Monoclinic Bi4Sb2Se4Te5 from first principles

The starting structure is that of Bi2Te3 (R-3m), with 4/9 of the Te replaced by Se and 1/3 of the Bi replaced by Sb in one ordered arrangement.

Method
Structure relaxed by HSE06+D3 in the program VASP. Relaxed separately: r2SCAN+D3(BJ) (our DFT code) and the machine-learned potential SevenNet-0+D3(BJ).

Computing times, on virtual CPUs of a shared AMD EPYC server
Method | k-points | One run
HSE06+D3 (VASP) | 3×2×1 | not given
r2SCAN+D3(BJ) (our DFT code) | 6×3×2 | 2.5 min on 2 CPUs
TASK (VASP) | 6×3×2 | not given
r2SCAN+rVV10 (VASP) | 6×3×2 | not given
HSEsol (VASP) | 3×2×1 | not given
SevenNet-0+D3(BJ) | n/a | under 1 s on 1 CPU
One run is the wall time to compute the 15-atom cell from scratch, at fixed geometry with those k-points, plus any analysis of its bands, orbitals and charges, which differs between methods. Semilocal runs correct the energies, forces and stresses of HSE06+D3 (VASP) for a coarse k-mesh, and a single run's time leaves them out.

Spin-orbit coupling is left out of the properties listed below, though the crystal holds Bi, Sb and Te. HSE06+D3 (VASP): In tests on layered crystals, this functional mostly had a layer's own lattice within 1%, but put the layers 2 to 3% too far apart. The HSE06+D3 k-mesh is coarse, which can put its gap about 0.1 eV off.

Properties
Property | HSE06+D3 | r2SCAN+D3(BJ) | SevenNet-0+D3(BJ)
Band gap (eV) | 0.62 | 0.45 | n/a
Formation energy (eV/atom) | n/a | −0.273 | −0.282
Volume per atom (Å³) | 31.65 | 31.82 | 30.57
Bulk modulus (GPa) | n/a | n/a | 38
Harmonic-mean electron mass (m_e) | n/a | 0.170 | n/a

Local-orbital LDA in the program CP2K disagrees on the band gap, giving 0.14 eV. rVV10 in our DFT code disagrees on the band gap, giving 0.14 eV.

Stability
At 0 K, rVV10 in our DFT code finds no imaginary vibration at the zone centre.

Structure
The crystal is monoclinic (Cm). Its primitive cell in extended XYZ format, in Å:
15
Lattice="0 -4.2307 0 -10.3118 2.1154 -0.0954 -1.3917 2.1153 -10.8963" pbc="T T T"
Se -7.678 0 -6.519
Se -10.737 0 -3.728
Se -4.05 0 -4.427
Se -4.571 2.115 -7.791
Sb -2.235 0 -2.348
Sb -2.791 -2.115 -5.775
Te -6.897 -2.115 -3.033
Te -1.503 2.115 -10.849
Te -3.777 -2.115 -0.983
Te -7.81 2.115 -10.251
Te -1.031 0 -7.247
Bi -8.501 0 -1.625
Bi -9.057 2.115 -5.146
Bi -3.313 0 -9.35
Bi -9.365 0 -8.766